Computed properties of NbWSnS6 (Cm)

The starting structure is that of WS2 (R3m), with 1/3 of the W replaced by Nb and 1/3 of the W replaced by Sn in one ordered arrangement.

r2SCAN+D3(BJ): meta-GGA DFT (our DFT code), gave the structure
HSE06+D3(BJ): hybrid DFT (our DFT code), at the r2SCAN+D3(BJ) geometry
rVV10: plane-wave DFT (our DFT code), relaxed for itself

Computing times, on virtual CPUs of a shared AMD EPYC server
Method | k-points | One run
r2SCAN+D3(BJ) (our DFT code) | 10×10×10 | 3.3 min on 2 CPUs
r2SCAN+D3(BJ) (VASP) | 10×10×10 | not given
rVV10 (our DFT code) | 10×10×10 | 2 min on 2 CPUs
r2SCAN+D3(BJ)-ATM (our DFT code) | 10×10×10 | 2.2 min on 2 CPUs
HSE06+D3(BJ) (our DFT code) | 10×10×10 | 1.7 min on 16 CPUs
One run is the wall time to compute the 9-atom cell from scratch, at fixed geometry with those k-points, plus any analysis of its bands, orbitals and charges, which differs between methods.

The formation energy's elemental references include the S8 molecule. HSE06+D3(BJ) tends to make a metal's bands too wide and its moments too large, so a GGA is often nearer to measurement. The density of states is a broadened average over interpolated bands, and can be 20% or more from the value at the Fermi level itself.

data_NbWSnS6
_symmetry_space_group_name_H-M 'Cm'
_symmetry_Int_Tables_number 8
_cell_length_a 12.397
_cell_length_b 3.352
_cell_length_c 9.907
_cell_angle_alpha 90
_cell_angle_beta 118.46
_cell_angle_gamma 90
loop_
_atom_site_label
_atom_site_fract_x
_atom_site_fract_y
_atom_site_fract_z
S1 0.2186 0 0.1741
S2 0.9899 0 0.2376
S3 0.8985 0 0.5464
S4 0.679 0 0.6038
S5 0.558 0 0.8565
S6 0.3295 0 0.9164
Nb1 0.9919 0 0.9835
Sn1 0.6662 0 0.3282
W1 0.3432 0 0.6847

Method | Formation energy (eV/atom) | Volume per atom (Å³) | Density of states at E_F (states/eV per atom)
r2SCAN+D3(BJ) | −0.762 | 20.11 | 0.34
HSE06+D3(BJ) | n/a | n/a | 0.27
rVV10 | −0.683 | 20.90 | 0.41

It has no band gap in r2SCAN+D3(BJ), and the states at the Fermi level are mainly Nb d, W d and S p. It has none in HSE06+D3(BJ) either.